Trigonal Hf3Cr2C2N3 from first principles

This crystal was derived from Ti3Cr2C2N3 (R3m; itself made from TiN by substitution) by replacing Ti by Hf.

How was it computed?
PBEsol: plane-wave DFT (VASP), gave the structure
MACE-MPA-0: machine-learned potential, relaxed for itself
r2SCAN: meta-GGA DFT (VASP), at the PBEsol geometry

Computing times, on virtual CPUs of a shared Intel Xeon server
Method | k-points | One run
PBEsol (VASP) | 12×12×12 | not given
r2SCAN (VASP) | 12×12×12 | not given
SCAN+rVV10 (VASP) | 12×12×12 | not given
MACE-MPA-0 | n/a | under 1 s on 1 CPU
PBEsol+DMFT (w2dynamics) | 12×12×12 | 15 min on 8 CPUs
One run is the wall time to compute the 10-atom cell from scratch, at fixed geometry with those k-points, plus any analysis of its bands, orbitals and charges, which differs between methods. DMFT's k-points and times are for primitive cells, which can have fewer atoms, and one run covers its bands and all the iterations of its loop.

A machine-learned potential finds that this structure, once disturbed, distorts and gains at least 60 meV per atom. The formation energy's elemental references include diamond-cubic C. The density of states is a broadened average over interpolated bands, and can be 20% or more from the value at the Fermi level itself. The spins were started parallel, and another order may lie lower.

What does the calculation predict?
Formation energy (eV/atom): PBEsol gives −1.012, MACE-MPA-0 gives −0.958
Spin moment per atom (μB): PBEsol gives 0.41, r2SCAN gives 0.52
Volume per atom (Å³): PBEsol gives 10.48, MACE-MPA-0 gives 10.62
Density of states at E_F (states/eV per atom): PBEsol gives 0.42, r2SCAN gives 0.27

It has no band gap in PBEsol. r2SCAN-L in the program VASP has no result, as it failed a test of convergence. Dynamical mean-field theory (PBEsol+DMFT in w2dynamics; U = 5.7 eV and J = 0.7 eV on Cr d; a static U of 6 eV on N p) describes the paramagnet at 600 K. Such results depend on U and J, and some true Mott insulators stay metals. The paramagnet is a bad metal, in which d electrons of Cr scatter too strongly to form quasiparticles, so it has no mass enhancement. It has unscreened d moments of up to 2.5 μB. These are doubtful, since the loop parted the Cr sites' d counts by 0.4 electrons, which may be an artefact of its fixed density.

What is known of its stability?
At 0 K, MACE-MPA-0 finds it unstable, with imaginary vibration at the zone centre (down to 60i cm⁻¹).

Where are the atoms?
data_Hf3Cr2C2N3
_symmetry_space_group_name_H-M 'R3m'
_symmetry_Int_Tables_number 160
_cell_length_a 3.134
_cell_length_b 3.134
_cell_length_c 36.968
_cell_angle_alpha 90
_cell_angle_beta 90
_cell_angle_gamma 120
loop_
_atom_site_label
_atom_site_fract_x
_atom_site_fract_y
_atom_site_fract_z
C1 0 0 0.0908
C2 0 0 0.4987
N1 0 0 0.6969
N2 0 0 0.9043
N3 0 0 0.306
Hf1 0 0 0.7947
Hf2 0 0 0.2
Hf3 0 0 0.6069
Cr1 0 0 0.0042
Cr2 0 0 0.3975